Relaxed structures: NbWO4

The outermost plane of O on both faces of a (100) film of NbWO4 was replaced by S or Se. The film has 18 atoms in its cell. They relaxed, at the in-plane lattice that an earlier step gave it.

A (100) film of NbWO4, about 10 Å thick ({110} on the underlying tetragonal axes), relaxed in PBEsol (Quantum ESPRESSO):
18
Lattice="7.0363 0 0 0 2.7626 0 0 0 23.0522" pbc="T T F"
O 3.518 1.381 6.605
O 1.429 0 7.811
O 5.607 0 7.811
Nb 3.518 0 7.926
W 0 1.381 8.147
O 3.518 1.381 9.491
O 0 1.381 9.989
Nb 0 0 11.526
O 2.022 0 11.526
O 5.014 0 11.526
W 3.518 1.381 11.526
O 0 1.381 13.063
O 3.518 1.381 13.561
W 0 1.381 14.905
Nb 3.518 0 15.126
O 1.429 0 15.241
O 5.607 0 15.241
O 3.518 1.381 16.447

A (100) film of NbWO4, about 10 Å thick ({110} on the underlying tetragonal axes), relaxed in PBEsol+D3(BJ)-ATM+SOC (our DFT code):
18
Lattice="7.0363 0 0 0 2.7626 0 0 0 23.0522" pbc="T T F"
O 3.518 1.381 6.63
O 1.428 0 7.844
O 5.608 0 7.844
Nb 3.518 0 7.949
W 0 1.381 8.162
O 3.518 1.381 9.507
O 0 1.381 9.994
Nb 0 0 11.526
O 2.026 0 11.526
O 5.01 0 11.526
W 3.518 1.381 11.526
O 0 1.381 13.058
O 3.518 1.381 13.545
W 0 1.381 14.891
Nb 3.518 0 15.103
O 1.428 0 15.208
O 5.608 0 15.208
O 3.518 1.381 16.422

A (100) film of NbWO4, about 10 Å thick ({110} on the underlying tetragonal axes), relaxed in r2SCAN (our DFT code):
18
Lattice="7.0363 0 0 0 2.7626 0 0 0 23.0522" pbc="T T F"
O 3.518 1.381 6.576
O 1.413 0 7.766
O 5.624 0 7.766
Nb 3.518 0 7.906
W 0 1.381 8.144
O 3.518 1.381 9.484
O 0 1.381 9.972
Nb 0 0 11.526
O 2.022 0 11.526
O 5.014 0 11.526
W 3.518 1.381 11.526
O 0 1.381 13.08
O 3.518 1.381 13.568
W 0 1.381 14.909
Nb 3.518 0 15.146
O 1.413 0 15.286
O 5.624 0 15.286
O 3.518 1.381 16.476

A (100) film of NbWO4, about 10 Å thick ({110} on the underlying tetragonal axes), with S for the outermost O, relaxed in PBEsol (Quantum ESPRESSO):
18
Lattice="7.0363 0 0 0 2.7626 0 0 0 22.8308" pbc="T T F"
S 3.518 1.381 5.788
O 1.424 0 7.694
O 5.612 0 7.694
Nb 3.518 0 7.802
W 0 1.381 8.042
O 3.518 1.381 9.385
O 0 1.381 9.883
Nb 0 0 11.415
O 2.021 0 11.415
O 5.015 0 11.415
W 3.518 1.381 11.415
O 0 1.381 12.948
O 3.518 1.381 13.445
W 0 1.381 14.789
Nb 3.518 0 15.029
O 1.424 0 15.137
O 5.612 0 15.137
S 3.518 1.381 17.043

A (100) film of NbWO4, about 10 Å thick ({110} on the underlying tetragonal axes), with S for the outermost O, relaxed in PBEsol+D3(BJ)-ATM+SOC (our DFT code):
18
Lattice="7.0363 0 0 0 2.7626 0 0 0 22.8308" pbc="T T F"
S 3.518 1.381 5.825
O 1.422 0 7.727
O 5.615 0 7.727
Nb 3.518 0 7.827
W 0 1.381 8.056
O 3.518 1.381 9.403
O 0 1.381 9.887
Nb 0 0 11.415
O 2.025 0 11.415
O 5.011 0 11.415
W 3.518 1.381 11.415
O 0 1.381 12.943
O 3.518 1.381 13.428
W 0 1.381 14.774
Nb 3.518 0 15.003
O 1.422 0 15.104
O 5.615 0 15.104
S 3.518 1.381 17.006

A (100) film of NbWO4, about 10 Å thick ({110} on the underlying tetragonal axes), with S for the outermost O, relaxed in r2SCAN (our DFT code):
18
Lattice="7.0363 0 0 0 2.7626 0 0 0 22.8308" pbc="T T F"
S 3.518 1.381 5.75
O 1.404 0 7.65
O 5.632 0 7.65
Nb 3.518 0 7.773
W 0 1.381 8.04
O 3.518 1.381 9.393
O 0 1.381 9.866
Nb 0 0 11.415
O 2.02 0 11.415
O 5.016 0 11.415
W 3.518 1.381 11.415
O 0 1.381 12.964
O 3.518 1.381 13.438
W 0 1.381 14.791
Nb 3.518 0 15.058
O 1.404 0 15.181
O 5.632 0 15.181
S 3.518 1.381 17.08

A (100) film of NbWO4, about 10 Å thick ({110} on the underlying tetragonal axes), with Se for the outermost O, relaxed in PBEsol (Quantum ESPRESSO):
18
Lattice="7.0363 0 0 0 2.7626 0 0 0 22.8308" pbc="T T F"
Se 3.518 1.381 5.61
O 1.436 0 7.702
O 5.6 0 7.702
Nb 3.518 0 7.825
W 0 1.381 8.036
O 3.518 1.381 9.385
O 0 1.381 9.881
Nb 0 0 11.415
O 2.018 0 11.415
O 5.018 0 11.415
W 3.518 1.381 11.415
O 0 1.381 12.95
O 3.518 1.381 13.446
W 0 1.381 14.795
Nb 3.518 0 15.006
O 1.436 0 15.129
O 5.6 0 15.129
Se 3.518 1.381 17.22

A (100) film of NbWO4, about 10 Å thick ({110} on the underlying tetragonal axes), with Se for the outermost O, relaxed in PBEsol+D3(BJ)-ATM+SOC (our DFT code):
18
Lattice="7.0363 0 0 0 2.7626 0 0 0 22.8308" pbc="T T F"
Se 3.518 1.381 5.645
O 1.435 0 7.737
O 5.601 0 7.737
Nb 3.518 0 7.851
W 0 1.381 8.049
O 3.518 1.381 9.402
O 0 1.381 9.885
Nb 0 0 11.415
O 2.023 0 11.415
O 5.014 0 11.415
W 3.518 1.381 11.415
O 0 1.381 12.946
O 3.518 1.381 13.429
W 0 1.381 14.782
Nb 3.518 0 14.98
O 1.435 0 15.094
O 5.601 0 15.094
Se 3.518 1.381 17.186

A (100) film of NbWO4, about 10 Å thick ({110} on the underlying tetragonal axes), with Se for the outermost O, relaxed in r2SCAN (our DFT code):
18
Lattice="7.0363 0 0 0 2.7626 0 0 0 22.8308" pbc="T T F"
Se 3.518 1.381 5.563
O 1.413 0 7.649
O 5.623 0 7.649
Nb 3.518 0 7.798
W 0 1.381 8.034
O 3.518 1.381 9.386
O 0 1.381 9.864
Nb 0 0 11.415
O 2.017 0 11.415
O 5.019 0 11.415
W 3.518 1.381 11.415
O 0 1.381 12.967
O 3.518 1.381 13.445
W 0 1.381 14.797
Nb 3.518 0 15.033
O 1.413 0 15.181
O 5.623 0 15.181
Se 3.518 1.381 17.268
